Relaxed structures: HfTa2NbC4

Biaxial strain was applied to HfTa2NbC4 in the (001) plane. Positive strain is tensile. Indices refer to the conventional cell of the ordered crystal (Cm). The atoms and the rest of the lattice relaxed, so that the only stress is the imposed one.

HfTa2NbC4 (Cm), relaxed in PBEsol (VASP):
{"group": "Cm", "cell": {"a": 10.513, "b": 3.167, "c": 5.486, "beta": 100.04}, "sites": [["C", "2a", 0.1258, 0.5, 0.8785], ["C", "2a", 0.127, 0, 0.3723], ["C", "2a", 0.3723, 0.5, 0.6306], ["C", "2a", 0.375, 0, 0.1187], ["Hf", "2a", 0.4994, 0, 0.4996], ["Nb", "2a", 0.251, 0.5, 0.2489], ["Ta", "2a", 0.0007, 0, 0.0012], ["Ta", "2a", 0.2488, 0, 0.7502]]}

HfTa2NbC4 (Cm), relaxed in LDA (SIESTA):
{"group": "Cm", "cell": {"a": 10.454, "b": 3.149, "c": 5.456, "beta": 100.06}, "sites": [["C", "2a", 0.1257, 0.5, 0.878], ["C", "2a", 0.1268, 0, 0.3726], ["C", "2a", 0.3723, 0.5, 0.6315], ["C", "2a", 0.3754, 0, 0.1179], ["Hf", "2a", 0.4993, 0, 0.4996], ["Nb", "2a", 0.251, 0.5, 0.2492], ["Ta", "2a", 0.0008, 0, 0.001], ["Ta", "2a", 0.2488, 0, 0.7502]]}

HfTa2NbC4 (Cm), -0.75% biaxial strain in the (001) plane, relaxed in r2SCAN (VASP):
{"group": "Cm", "cell": {"a": 10.498, "b": 3.162, "c": 5.542, "beta": 100.07}, "sites": [["C", "2a", 0.1247, 0.5, 0.8817], ["C", "2a", 0.1275, 0, 0.3687], ["C", "2a", 0.3734, 0.5, 0.6275], ["C", "2a", 0.3743, 0, 0.1221], ["Hf", "2a", 0.0007, 0.5, 0.5004], ["Nb", "2a", 0.2492, 0, 0.7516], ["Ta", "2a", 0.251, 0.5, 0.2496], ["Ta", "2a", 0.4992, 0.5, 0.9985]]}

HfTa2NbC4 (Cm), -0.75% biaxial strain in the (001) plane, relaxed in PBEsol (VASP):
{"group": "Cm", "cell": {"a": 10.434, "b": 3.143, "c": 5.509, "beta": 100.11}, "sites": [["C", "2a", 0.1251, 0.5, 0.8813], ["C", "2a", 0.1276, 0, 0.3693], ["C", "2a", 0.3729, 0.5, 0.6278], ["C", "2a", 0.3743, 0, 0.1216], ["Hf", "2a", 0.0006, 0.5, 0.5004], ["Nb", "2a", 0.2491, 0, 0.7512], ["Ta", "2a", 0.2511, 0.5, 0.2496], ["Ta", "2a", 0.4993, 0.5, 0.9988]]}

HfTa2NbC4 (Cm), -0.75% biaxial strain in the (001) plane, relaxed in LDA (SIESTA):
{"group": "Cm", "cell": {"a": 10.376, "b": 3.125, "c": 5.479, "beta": 100.14}, "sites": [["C", "2a", 0.1247, 0.5, 0.8821], ["C", "2a", 0.1277, 0, 0.3684], ["C", "2a", 0.3732, 0.5, 0.6274], ["C", "2a", 0.3744, 0, 0.122], ["Hf", "2a", 0.0007, 0.5, 0.5004], ["Nb", "2a", 0.249, 0, 0.751], ["Ta", "2a", 0.2512, 0.5, 0.2496], ["Ta", "2a", 0.4992, 0.5, 0.999]]}

HfTa2NbC4 (Cm), -1.5% biaxial strain in the (001) plane, relaxed in r2SCAN (VASP):
{"group": "Cm", "cell": {"a": 10.419, "b": 3.138, "c": 5.565, "beta": 100.12}, "sites": [["C", "2a", 0.1248, 0.5, 0.8817], ["C", "2a", 0.1274, 0, 0.3686], ["C", "2a", 0.3733, 0.5, 0.6275], ["C", "2a", 0.3743, 0, 0.1222], ["Hf", "2a", 0.0008, 0.5, 0.5005], ["Nb", "2a", 0.2493, 0, 0.7518], ["Ta", "2a", 0.2509, 0.5, 0.2493], ["Ta", "2a", 0.4991, 0.5, 0.9984]]}

HfTa2NbC4 (Cm), -1.5% biaxial strain in the (001) plane, relaxed in PBEsol (VASP):
{"group": "Cm", "cell": {"a": 10.356, "b": 3.119, "c": 5.533, "beta": 100.2}, "sites": [["C", "2a", 0.1251, 0.5, 0.8813], ["C", "2a", 0.1276, 0, 0.3692], ["C", "2a", 0.3729, 0.5, 0.6278], ["C", "2a", 0.3743, 0, 0.1216], ["Hf", "2a", 0.0007, 0.5, 0.5005], ["Nb", "2a", 0.2492, 0, 0.7514], ["Ta", "2a", 0.251, 0.5, 0.2494], ["Ta", "2a", 0.4992, 0.5, 0.9987]]}

HfTa2NbC4 (Cm), -1.5% biaxial strain in the (001) plane, relaxed in LDA (SIESTA):
{"group": "Cm", "cell": {"a": 10.297, "b": 3.102, "c": 5.504, "beta": 100.23}, "sites": [["C", "2a", 0.1248, 0.5, 0.8821], ["C", "2a", 0.1276, 0, 0.3683], ["C", "2a", 0.3732, 0.5, 0.6274], ["C", "2a", 0.3744, 0, 0.1221], ["Hf", "2a", 0.0008, 0.5, 0.5005], ["Nb", "2a", 0.2491, 0, 0.7512], ["Ta", "2a", 0.2511, 0.5, 0.2494], ["Ta", "2a", 0.4992, 0.5, 0.9989]]}

HfTa2NbC4 (Cm), -2.25% biaxial strain in the (001) plane, relaxed in r2SCAN (VASP):
{"group": "Cm", "cell": {"a": 10.34, "b": 3.114, "c": 5.59, "beta": 100.18}, "sites": [["C", "2a", 0.1249, 0.5, 0.8817], ["C", "2a", 0.1274, 0, 0.3684], ["C", "2a", 0.3732, 0.5, 0.6275], ["C", "2a", 0.3744, 0, 0.1223], ["Hf", "2a", 0.0008, 0.5, 0.5006], ["Nb", "2a", 0.2495, 0, 0.7521], ["Ta", "2a", 0.2508, 0.5, 0.249], ["Ta", "2a", 0.499, 0.5, 0.9983]]}

HfTa2NbC4 (Cm), -2.25% biaxial strain in the (001) plane, relaxed in PBEsol (VASP):
{"group": "Cm", "cell": {"a": 10.277, "b": 3.095, "c": 5.559, "beta": 100.29}, "sites": [["C", "2a", 0.1252, 0.5, 0.8812], ["C", "2a", 0.1276, 0, 0.3692], ["C", "2a", 0.3728, 0.5, 0.6277], ["C", "2a", 0.3743, 0, 0.1217], ["Hf", "2a", 0.0007, 0.5, 0.5006], ["Nb", "2a", 0.2493, 0, 0.7518], ["Ta", "2a", 0.251, 0.5, 0.2492], ["Ta", "2a", 0.4991, 0.5, 0.9986]]}

HfTa2NbC4 (Cm), -2.25% biaxial strain in the (001) plane, relaxed in LDA (SIESTA):
{"group": "Cm", "cell": {"a": 10.219, "b": 3.078, "c": 5.529, "beta": 100.33}, "sites": [["C", "2a", 0.1248, 0.5, 0.8822], ["C", "2a", 0.1276, 0, 0.3683], ["C", "2a", 0.3731, 0.5, 0.6274], ["C", "2a", 0.3744, 0, 0.1222], ["Hf", "2a", 0.0008, 0.5, 0.5005], ["Nb", "2a", 0.2492, 0, 0.7514], ["Ta", "2a", 0.251, 0.5, 0.2492], ["Ta", "2a", 0.4991, 0.5, 0.9988]]}

HfTa2NbC4 (Cm), -2.25% biaxial strain in the (001) plane, other dimensions held, relaxed in r2SCAN (VASP):
{"group": "Cm", "cell": {"a": 10.34, "b": 3.114, "c": 5.516, "beta": 99.83}, "sites": [["C", "2a", 0.1249, 0.5, 0.8814], ["C", "2a", 0.1274, 0, 0.3689], ["C", "2a", 0.3732, 0.5, 0.6274], ["C", "2a", 0.3744, 0, 0.1222], ["Hf", "2a", 0.0007, 0.5, 0.5005], ["Nb", "2a", 0.2492, 0, 0.7516], ["Ta", "2a", 0.2511, 0.5, 0.2494], ["Ta", "2a", 0.4992, 0.5, 0.9985]]}

HfTa2NbC4 (Cm), -2.25% biaxial strain in the (001) plane, other dimensions held, relaxed in PBEsol (VASP):
{"group": "Cm", "cell": {"a": 10.277, "b": 3.095, "c": 5.482, "beta": 99.82}, "sites": [["C", "2a", 0.1252, 0.5, 0.8809], ["C", "2a", 0.1275, 0, 0.3696], ["C", "2a", 0.3728, 0.5, 0.6277], ["C", "2a", 0.3743, 0, 0.1217], ["Hf", "2a", 0.0006, 0.5, 0.5005], ["Nb", "2a", 0.249, 0, 0.7513], ["Ta", "2a", 0.2512, 0.5, 0.2495], ["Ta", "2a", 0.4993, 0.5, 0.9988]]}

HfTa2NbC4 (Cm), -2.25% biaxial strain in the (001) plane, other dimensions held, relaxed in LDA (SIESTA):
{"group": "Cm", "cell": {"a": 10.219, "b": 3.078, "c": 5.452, "beta": 99.84}, "sites": [["C", "2a", 0.1248, 0.5, 0.8819], ["C", "2a", 0.1275, 0, 0.3686], ["C", "2a", 0.3731, 0.5, 0.6273], ["C", "2a", 0.3744, 0, 0.1221], ["Hf", "2a", 0.0007, 0.5, 0.5005], ["Nb", "2a", 0.249, 0, 0.751], ["Ta", "2a", 0.2512, 0.5, 0.2496], ["Ta", "2a", 0.4992, 0.5, 0.9989]]}
